Tetragonal CaLaMg from first principles

This crystal was derived from CaLaZn (I4mm) by replacing Zn by Mg.

How was it computed?
The geometry is from PBEsol (VASP, 450 eV cutoff) under symmetry constraints. Single-point runs followed with the hybrid HSE06 (VASP). Values from the machine-learned potential SevenNet-l3i5 and r2SCAN (VASP) follow a separate relaxation.

Computing times, on virtual CPUs of a shared Intel Xeon server
Method | k-points | One run
PBEsol (VASP) | 11×11×11 | 89 s on 1 CPU
r2SCAN (VASP) | 11×11×11 | 7.5 min on 2 CPUs
rMS-RPBEl (VASP) | 11×11×11 | 4.7 min on 2 CPUs
HSE06 (VASP) | 10×10×10 | 6.2 min on 16 CPUs
RPA@r2SCAN (VASP) | n/a | 1.9 h on 16 CPUs
SevenNet-l3i5 | n/a | under 1 s on 1 CPU
One run is the wall time to compute the 3-atom cell from scratch, at fixed geometry with those k-points, plus any analysis of its bands, orbitals and charges, which differs between methods. HSE06 (VASP) takes its exact exchange from every second k-point along each axis. The RPA's time for a cell covers about twenty starts of its program, on the primitive cell and several k-meshes, which count as one run.

The Fermi velocity is from interpolated bands, which at times puts it 10 to 20% too low. HSE06 tends to make a metal's bands too wide and its moments too large, so a GGA is often nearer to measurement. The density of states is a broadened average over interpolated bands, and can be 20% or more from the value at the Fermi level itself.

Where are the atoms?
The crystal is tetragonal (I4mm). Its primitive cell in POSCAR format:
CaLaMg
1.0
3.6729 0 0
0 0 -3.6729
-1.8364 7.2537 1.8364
Ca Mg La
1 1 1
Direct
0.0157 0.0157 0.0314
0.3638 0.3638 0.7276
0.7131 0.7131 0.4262

What is known of its stability?
At 0 K, PBEsol finds no imaginary vibration at the zone centre, though SevenNet-l3i5 finds a vibration that is very soft or unstable. The RPA's numerical error is about 5 meV per atom in a crystal with a clear gap and 15 in one without, or at times three times that, so it doesn't resolve smaller differences. In RPA@r2SCAN (VASP), at the PBEsol geometry and so with some strain energy, this crystal's formation energy from the elements is −0.022 eV/atom.

What does the calculation predict?
Formation energy (eV/atom): PBEsol gives −0.007, SevenNet-l3i5 gives −0.057
Volume per atom (Å³): PBEsol gives 32.62, SevenNet-l3i5 gives 34.62, r2SCAN gives 34.54
Bulk modulus (GPa): PBEsol gives 27, SevenNet-l3i5 gives 27
Density of states at E_F (states/eV per atom): PBEsol gives 1.13, HSE06 gives 0.81, r2SCAN gives 1.10
Shear modulus (GPa): PBEsol gives 14, SevenNet-l3i5 gives 10
Debye temperature from elasticity (K): PBEsol gives 207, SevenNet-l3i5 gives 181
Highest phonon at Γ (cm⁻¹): PBEsol gives 194, SevenNet-l3i5 gives 196
Mean Fermi velocity (10⁵ m/s): PBEsol gives 2.4, HSE06 gives 3.5, r2SCAN gives 2.6

It has no band gap in PBEsol. It has none in HSE06 either.